Computed properties of LiPbLaHf3O9 (P3m1)

This crystal was built from LiSrLaTi3O9 (P3m1) by replacing Ti by Hf, then replacing Sr by Pb.

Structure relaxed by PBE in the program Quantum ESPRESSO. Also run on that structure: the hybrid HSE06 (VASP) and r2SCAN (VASP). Relaxed separately: the machine-learned potential MACE-MPA-0.

Computing times, on virtual CPUs of a shared server
Method | k-points | One run
PBE (Quantum ESPRESSO) | 5×5×4 | 2 min on 8 CPUs
r2SCAN (VASP) | 5×5×4 | not given
HSE06 (VASP) | 3×3×2 | not given
MACE-MPA-0 | n/a | under 1 s on 1 CPU
One run is the wall time to compute the 15-atom cell from scratch, at fixed geometry with those k-points, plus any analysis of its bands, orbitals and charges, which differs between methods.

A machine-learned potential finds that this structure, once disturbed, distorts and gains at least 31 meV per atom. The HSE06 k-mesh misses a band edge, which was reached by a step of 0.08 eV along the PBE bands. Spin-orbit coupling is left out of the properties listed below, though the crystal holds Pb.

data_LiPbLaHf3O9
_symmetry_space_group_name_H-M 'P3m1'
_symmetry_Int_Tables_number 156
_cell_length_a 5.828
_cell_length_b 5.828
_cell_length_c 7.331
_cell_angle_alpha 90
_cell_angle_beta 90
_cell_angle_gamma 120
loop_
_atom_site_label
_atom_site_fract_x
_atom_site_fract_y
_atom_site_fract_z
Li1 0.3333 0.6667 0.8663
O1 0.1739 0.3478 0.6898
O2 0.3236 0.1618 0.0214
O3 0.5123 0.0245 0.3694
Hf1 0.3333 0.6667 0.4961
Hf2 0 0 0.8363
Hf3 0.6667 0.3333 0.1613
Pb1 0 0 0.2743
La1 0.6667 0.3333 0.6241

La has 3 O at 2.43 Å; Pb has 3 O at 2.47 Å.

Property | Method and value
Band gap (eV) | PBE gives 3.64, HSE06 gives 5.35, r2SCAN gives 4.11
Formation energy (eV/atom) | PBE gives −2.986, MACE-MPA-0 gives −3.161
Volume per atom (Å³) | PBE gives 14.38, MACE-MPA-0 gives 14.26

In PBE the valence edge is mainly O p.

At 0 K, MACE-MPA-0 finds it unstable, with imaginary vibration at the zone centre (down to 156i cm⁻¹).